Orthorhombic HfV2S4 from first principles

HfV2S4 was built from TiV2O4 (Fd-3m) by replacing Ti by Hf, then replacing O by S.

Method
We optimised the atoms and lattice with plane-wave PBEsol in our DFT code, keeping the symmetry. We then ran r2SCAN (VASP) on the result.

Computing times, on virtual CPUs of a shared Intel Xeon server
Method | k-points | One run
PBEsol (our DFT code) | 6×6×6 | 3 min on 1 CPU
r2SCAN (VASP) | 6×6×6 | not given
HSE06 (VASP) | 3×3×3 | not given
PBEsol+DMFT (w2dynamics) | 6×6×6 | not given
One run is the wall time to compute the 14-atom cell from scratch, at fixed geometry with those k-points, plus any analysis of its bands, orbitals and charges, which differs between methods. DMFT's k-points and times are for primitive cells, which can have fewer atoms, and one run covers its bands and all the iterations of its loop.

A machine-learned potential finds that this structure, once disturbed, distorts and gains at least 42 meV per atom. The relaxed crystal lies within 0.1 Å of the higher symmetry I41/amd. In a test of crystals so near a higher symmetry, about one in twenty had stopped over 1 meV per atom short of its minimum. The formation energy's elemental references include the S8 molecule. The density of states is a broadened average over interpolated bands, and can be 20% or more from the value at the Fermi level itself. Bulk HfV2S4 was computed with one antiparallel order, which can lower its symmetry. At its relaxed geometry under PBEsol, the parallel order ends about 225 meV per magnetic atom higher, and no other order was tried.

Properties
Band gap (eV): PBEsol gives 0.00, r2SCAN gives 0.23
Formation energy (eV/atom): PBEsol gives −1.096
Volume per atom (Å³): PBEsol gives 16.46
Density of states within 0.4 eV of E_F (states/eV per atom): PBEsol gives 0.47

It has no band gap in PBEsol, and the states at the Fermi level are mainly V d and Hf d. The hybrid HSE06 in our DFT code has no result, as it relaxes the crystal to another structure. The hybrid HSE03 in our DFT code has no result, as it relaxes the crystal to another structure. Dynamical mean-field theory (PBEsol+DMFT in w2dynamics; U = 5.8 eV and J = 0.64 eV on V d; a static U of 3 eV on S p) describes the paramagnet at 600 K. Such results depend on U and J, and a gap is typically 0.6 eV off. The paramagnet is an insulator, whose states are 78% V d just below the gap and 43% just above. It has a gap of about 0.8 eV and unscreened d moments of up to 2.9 μB.

Stability
At 0 K, PBEsol finds it unstable, with imaginary vibration at the zone centre (down to 77i cm⁻¹).

Structure
The crystal is orthorhombic (Imma). Its primitive cell in fractional coordinates:
a, b, c = 7.834, 6.693, 6.693 Å; α, β, γ = 71.69°, 54.18°, 54.18°
S 0.0033 0.8127 0.8127
S 0.2467 0.4373 0.4373
S 0.8787 0.4373 0.4373
S 0.3713 0.8127 0.8127
S 0.8126 0.0035 0.3712
S 0.4374 0.2465 0.8788
S 0.4374 0.8788 0.2465
S 0.8126 0.3712 0.0035
Hf 0.751 0.749 0.749
Hf 0.499 0.501 0.501
V 0.125 0.125 0.125
V 0.625 0.125 0.125
V 0.125 0.125 0.625
V 0.125 0.625 0.125